Relaxed structures: IrCo11

In IrCo11, every Co atom was replaced by Ni or Cu. Each began in the structure of IrCo11, and the atoms and the lattice relaxed within its symmetry.

IrCo11 (P-62m), spin-polarized, relaxed in PBEsol (Quantum ESPRESSO):
{"group": "P-62m", "cell": {"a": 4.305, "c": 8.026}, "sites": [["Co", "1b", 0, 0, 0.5], ["Co", "2c", "1/3", "2/3", 0], ["Co", "2d", "1/3", "2/3", 0.5], ["Co", "6i", 0, 0.3376, 0.2548], ["Ir", "1a", 0, 0, 0]]}

IrCo11 (P-62m), spin-polarized, relaxed in BEEF-vdW (VASP):
{"group": "P-62m", "cell": {"a": 4.391, "c": 8.177}, "sites": [["Co", "1b", 0, 0, 0.5], ["Co", "2c", "1/3", "2/3", 0], ["Co", "2d", "1/3", "2/3", 0.5], ["Co", "6i", 0, 0.3375, 0.2546], ["Ir", "1a", 0, 0, 0]]}

IrNi11 (P-62m), spin-polarized, relaxed in PBEsol (Quantum ESPRESSO):
{"group": "P-62m", "cell": {"a": 4.294, "c": 8.104}, "sites": [["Ir", "1a", 0, 0, 0], ["Ni", "1b", 0, 0, 0.5], ["Ni", "2c", "1/3", "2/3", 0], ["Ni", "2d", "1/3", "2/3", 0.5], ["Ni", "6i", 0, 0.3358, 0.254]]}

IrNi11 (P-62m), spin-polarized, relaxed in BEEF-vdW (VASP):
{"group": "P-62m", "cell": {"a": 4.382, "c": 8.272}, "sites": [["Ir", "1a", 0, 0, 0], ["Ni", "1b", 0, 0, 0.5], ["Ni", "2c", "1/3", "2/3", 0], ["Ni", "2d", "1/3", "2/3", 0.5], ["Ni", "6i", 0, 0.3357, 0.2535]]}

IrCu11 (P-62m), relaxed in PBEsol (Quantum ESPRESSO):
{"group": "P-62m", "cell": {"a": 4.395, "c": 8.324}, "sites": [["Cu", "1b", 0, 0, 0.5], ["Cu", "2c", "1/3", "2/3", 0], ["Cu", "2d", "1/3", "2/3", 0.5], ["Cu", "6i", 0, 0.3335, 0.2539], ["Ir", "1a", 0, 0, 0]]}

IrCu11 (P-62m), relaxed in BEEF-vdW (VASP):
{"group": "P-62m", "cell": {"a": 4.518, "c": 8.537}, "sites": [["Cu", "1b", 0, 0, 0.5], ["Cu", "2c", "1/3", "2/3", 0], ["Cu", "2d", "1/3", "2/3", 0.5], ["Cu", "6i", 0, 0.3327, 0.2531], ["Ir", "1a", 0, 0, 0]]}

IrCu11 (P-62m), held on the lattice of IrCo11, relaxed in r2SCAN (VASP):
{"group": "P-62m", "cell": {"a": 4.346, "c": 8.087}, "sites": [["Cu", "1b", 0, 0, 0.5], ["Cu", "2c", "1/3", "2/3", 0], ["Cu", "2d", "1/3", "2/3", 0.5], ["Cu", "6i", 0, 0.3354, 0.2548], ["Ir", "1a", 0, 0, 0]]}

IrCu11 (P-62m), held on the lattice of IrCo11, relaxed in PBEsol (Quantum ESPRESSO):
{"group": "P-62m", "cell": {"a": 4.307, "c": 8.028}, "sites": [["Cu", "1b", 0, 0, 0.5], ["Cu", "2c", "1/3", "2/3", 0], ["Cu", "2d", "1/3", "2/3", 0.5], ["Cu", "6i", 0, 0.3354, 0.2547], ["Ir", "1a", 0, 0, 0]]}

IrCu11 (P-62m), held on the lattice of IrCo11, relaxed in BEEF-vdW (VASP):
{"group": "P-62m", "cell": {"a": 4.391, "c": 8.177}, "sites": [["Cu", "1b", 0, 0, 0.5], ["Cu", "2c", "1/3", "2/3", 0], ["Cu", "2d", "1/3", "2/3", 0.5], ["Cu", "6i", 0, 0.3354, 0.2543], ["Ir", "1a", 0, 0, 0]]}
